Relaxed structures: BaSnO3

In BaSnO3, one Sn atom in 8 was replaced by Al, In or Sb. All runs used one cell of 40 atoms, in which the atoms and the lattice relaxed.

Al substituting for Sn in BaSnO3 (Pm-3m), 1 in 8, relaxed in PBE (VASP):
{"group": "Pm-3m", "cell": {"a": 8.307}, "sites": [["Al", "1a", 0, 0, 0], ["Ba", "8g", 0.2461, 0.2461, 0.2461], ["O", "6e", 0, 0, 0.2419], ["O", "6f", 0.2494, 0.5, 0.5], ["O", "12h", 0, 0.2496, 0.5], ["Sn", "1b", 0.5, 0.5, 0.5], ["Sn", "3c", 0, 0.5, 0.5], ["Sn", "3d", 0, 0, 0.5]]}
